Relaxed structures: Li3FeN2

Hydrostatic pressure was applied to Li3FeN2. The atoms and the lattice relaxed at each pressure.

Li3FeN2 (Ibam), at 4 GPa, spin-polarized, relaxed in PBEsol (VASP):
{"group": "Ibam", "cell": {"a": 4.691, "b": 9.276, "c": 4.575}, "sites": [["Fe", "4a", 0, 0, 0.25], ["Li", "4b", 0, 0.5, 0.25], ["Li", "8g", 0, 0.2581, 0.25], ["N", "8j", 0.2222, 0.1145, 0.5]]}

Li3FeN2 (Ibam), at 8 GPa, spin-polarized, relaxed in PBEsol (VASP):
{"group": "Ibam", "cell": {"a": 4.641, "b": 9.175, "c": 4.541}, "sites": [["Fe", "4a", 0, 0, 0.25], ["Li", "4b", 0, 0.5, 0.25], ["Li", "8g", 0, 0.2587, 0.25], ["N", "8j", 0.2238, 0.1154, 0.5]]}

Li3FeN2 (Ibam), at 12 GPa, spin-polarized, relaxed in PBEsol (VASP):
{"group": "Ibam", "cell": {"a": 4.598, "b": 9.086, "c": 4.511}, "sites": [["Fe", "4a", 0, 0, 0.25], ["Li", "4b", 0, 0.5, 0.25], ["Li", "8g", 0, 0.2593, 0.25], ["N", "8j", 0.2253, 0.1162, 0.5]]}
